Relaxed structures: In3N2P

In In3N2P, one N atom in 8 (site 3 of 4) was replaced by O or Ge. All runs used one cell of 24 atoms, in which the atoms and the lattice relaxed.

In3N2P (P1), relaxed in r2SCAN+D3(BJ)-ATM:
24
Lattice="-0.0231 3.7191 6.1202 0.0239 3.7188 -6.12 -9.7304 -1.8606 0.0378" pbc="T T T"
P -7.39 1.858 -5.278
In -4.325 3.719 -3.18
In -7.522 1.859 -2.776
In -1.107 1.859 -2.801
N -8.652 -0.001 -2.262
N -5.303 1.859 -2.341
N -8.652 3.718 -2.262
N -2.246 3.719 -2.321
In -2.412 -0.001 -0.165
In -2.412 3.718 -0.165
In -8.661 -0.001 -0.119
In -5.157 1.859 -0.135
In -8.66 3.718 -0.119
In -5.157 5.578 -0.134
N -4.357 -0.001 0.716
N -4.356 3.718 0.716
P -7.413 1.858 0.842
P -1.17 1.858 0.815
P -1.17 5.577 0.815
In -4.348 3.719 2.94
In -7.546 1.859 3.344
In -1.131 1.859 3.319
N -5.326 1.859 3.779
N -2.27 3.719 3.799

O substituting for N (site 3 of 4) in In3N2P (P1), 1 in 8, relaxed in r2SCAN:
24
Lattice="-0.0307 3.7574 6.1355 0.0285 3.7583 -6.1361 -9.7923 -1.8762 0.0475" pbc="T T T"
P -7.409 1.881 -5.26
In -4.305 3.812 -3.191
In -7.67 1.879 -2.763
In -1.122 1.873 -2.811
N -8.707 -0.019 -2.26
O -5.327 1.879 -2.323
N -8.703 3.775 -2.257
N -2.255 3.752 -2.326
In -2.42 0.01 -0.159
In -2.409 3.756 -0.163
In -8.719 -0.031 -0.109
In -5.197 1.882 -0.075
In -8.719 3.79 -0.106
In -5.184 5.638 -0.136
N -4.388 0.004 0.713
N -4.379 3.759 0.709
P -7.494 1.88 0.805
P -1.181 1.88 0.821
P -1.189 5.645 0.807
In -4.337 3.705 2.942
In -7.6 1.878 3.333
In -1.143 1.886 3.34
N -5.366 1.879 3.785
N -2.292 3.764 3.812

O substituting for N (site 3 of 4) in In3N2P (P1), 1 in 8, relaxed in PBEsol:
24
Lattice="-0.0322 3.7438 6.115 0.0297 3.7447 -6.1156 -9.7561 -1.8689 0.0497" pbc="T T T"
P -7.375 1.874 -5.234
In -4.288 3.799 -3.184
In -1.117 1.866 -2.798
In -7.641 1.872 -2.745
N -8.675 -0.021 -2.252
O -5.306 1.873 -2.321
N -2.245 3.739 -2.32
N -8.671 3.764 -2.249
In -2.412 0.011 -0.158
In -2.398 3.743 -0.162
In -8.687 -0.036 -0.106
In -5.18 1.876 -0.077
In -8.688 3.781 -0.102
In -5.164 5.617 -0.141
N -4.376 0.004 0.711
N -4.366 3.747 0.707
P -7.47 1.873 0.806
P -1.176 1.874 0.824
P -1.185 5.626 0.809
In -4.322 3.692 2.929
In -7.573 1.871 3.324
In -1.14 1.879 3.335
N -5.348 1.872 3.769
N -2.283 3.751 3.798

O substituting for N (site 3 of 4) in In3N2P (P1), 1 in 8, relaxed in r2SCAN+D3(BJ)-ATM:
24
Lattice="-0.0319 3.7459 6.1185 0.0297 3.7469 -6.1192 -9.7622 -1.8703 0.0495" pbc="T T T"
P -7.381 1.876 -5.239
In -4.293 3.799 -3.183
In -1.117 1.867 -2.802
In -7.644 1.873 -2.749
N -8.68 -0.02 -2.253
O -5.31 1.874 -2.318
N -2.248 3.741 -2.321
N -8.676 3.765 -2.25
In -2.413 0.011 -0.159
In -2.401 3.745 -0.163
In -8.692 -0.033 -0.105
In -5.18 1.877 -0.076
In -8.692 3.781 -0.102
In -5.167 5.62 -0.138
N -4.376 0.003 0.712
N -4.367 3.749 0.708
P -7.47 1.874 0.804
P -1.178 1.875 0.822
P -1.185 5.629 0.807
In -4.327 3.695 2.932
In -7.578 1.872 3.325
In -1.141 1.88 3.334
N -5.351 1.873 3.774
N -2.286 3.753 3.8

Ge substituting for N (site 3 of 4) in In3N2P (P1), 1 in 8, spin-polarized, relaxed in r2SCAN:
24
Lattice="-0.0226 3.7083 6.3069 0.0191 3.7084 -6.3069 -10.0337 -1.8496 0.0336" pbc="T T T"
In -4.279 3.829 -3.311
In -8.112 1.85 -3.057
In -1.188 1.831 -2.938
N -9.075 -0.016 -2.353
Ge -5.64 1.856 -2.37
N -2.225 3.748 -2.393
N -9.025 3.731 -2.332
In -2.483 0.013 -0.224
In -8.958 0.074 -0.209
In -8.948 3.646 -0.184
In -2.488 3.698 -0.233
In -5.278 5.565 -0.067
In -5.334 1.853 0.137
P -7.682 5.577 0.701
N -4.367 -0.004 0.788
P -1.161 1.859 0.826
N -4.374 3.714 0.781
P -1.173 5.562 0.812
P -7.681 1.852 1.008
In -4.322 3.587 2.991
In -1.129 1.885 3.393
In -7.788 1.859 3.531
N -2.287 3.674 3.923
N -5.459 1.854 3.959

Ge substituting for N (site 3 of 4) in In3N2P (P1), 1 in 8, spin-polarized, relaxed in PBEsol:
24
Lattice="-0.0258 3.6863 6.2864 0.0225 3.6864 -6.2864 -10.0082 -1.839 0.0389" pbc="T T T"
In -4.267 3.804 -3.296
In -8.108 1.839 -3.055
In -1.188 1.819 -2.93
Ge -5.644 1.845 -2.361
N -2.222 3.724 -2.383
N -9.057 -0.018 -2.347
N -9.004 3.71 -2.323
In -2.473 0.016 -0.221
In -8.932 0.08 -0.209
In -8.918 3.618 -0.18
In -2.477 3.673 -0.229
In -5.261 5.532 -0.069
In -5.317 1.841 0.139
P -7.655 5.546 0.701
N -4.352 -0.005 0.79
P -1.145 1.846 0.832
N -4.358 3.693 0.783
P -1.159 5.529 0.811
P -7.651 1.839 1.016
In -4.315 3.566 2.983
In -1.131 1.875 3.387
In -7.768 1.848 3.53
N -2.292 3.654 3.911
N -5.454 1.843 3.951

Ge substituting for N (site 3 of 4) in In3N2P (P1), 1 in 8, spin-polarized, relaxed in r2SCAN+D3(BJ)-ATM:
24
Lattice="-0.0257 3.6935 6.2912 0.0221 3.6933 -6.291 -10.0071 -1.842 0.0385" pbc="T T T"
In -4.268 3.812 -3.3
In -8.092 1.843 -3.051
In -1.183 1.823 -2.931
Ge -5.63 1.849 -2.364
N -2.219 3.733 -2.387
N -9.051 -0.016 -2.344
N -9 3.716 -2.322
In -2.476 0.015 -0.224
In -8.934 0.079 -0.205
In -8.924 3.627 -0.178
In -2.481 3.682 -0.233
In -5.263 5.542 -0.066
In -5.323 1.845 0.137
P -7.659 5.555 0.701
N -4.355 -0.003 0.789
P -1.154 1.851 0.827
N -4.362 3.699 0.782
P -1.168 5.54 0.812
P -7.659 1.845 1.018
In -4.314 3.573 2.985
In -1.127 1.878 3.385
In -7.764 1.852 3.534
N -2.286 3.66 3.913
N -5.447 1.846 3.954
